Computed properties of SnHgSeTe (I-4m2)

SnHgSeTe was built from Pb2SeTe (I41/amd; itself made from PbTe by substitution) by replacing 50% of the Pb by Sn in an ordered pattern, then replacing Pb by Hg.

How was it computed?
We optimised the atoms and lattice with plane-wave PBEsol in VASP, keeping the symmetry. For comparison we relaxed it with the machine-learned potential MACE-MPA-0.

Computing times, on virtual CPUs of a shared Intel Xeon server
Method | k-points | One run
PBEsol (VASP) | 8×8×8 | 60 s on 8 CPUs
r2SCAN (VASP) | 8×8×8 | 6.2 min on 6 CPUs
mBEEF (VASP) | 8×8×8 | 7.2 min on 2 CPUs
HSE06 (VASP) | 5×5×5 | 52 min on 16 CPUs
MACE-MPA-0 | n/a | under 1 s on 1 CPU
One run is the wall time to compute the 8-atom cell from scratch, at fixed geometry with those k-points, plus any analysis of its bands, orbitals and charges, which differs between methods.

A machine-learned potential finds that this structure, once disturbed, distorts and gains at least 24 meV per atom. The density of states is a broadened average over interpolated bands, and can be 20% or more from the value at the Fermi level itself.

Where are the atoms?
{"space_group": "I-4m2 (No. 119)", "abc_angstrom": [5.985, 5.985, 11.929], "angles": [90, 90, 90], "sites": [["Se", "2c", 0, 0.5, 0.25], ["Se", "2a", 0, 0, 0], ["Te", "2d", 0.5, 0, 0.25], ["Te", "2b", 0, 0, 0.5], ["Sn", "4f", 0, 0.5, 0.0113], ["Hg", "4e", 0, 0, 0.2432]]}

What is known of its stability?
At 0 K, MACE-MPA-0 finds it unstable, with imaginary vibration at the zone centre (down to 51i cm⁻¹).

What does the calculation predict?
Formation energy (eV/atom): PBEsol gives −0.218, MACE-MPA-0 gives −0.212
Volume per atom (Å³): PBEsol gives 26.71, MACE-MPA-0 gives 28.48
Density of states at E_F (states/eV per atom): PBEsol gives 0.31

It has no band gap in PBEsol.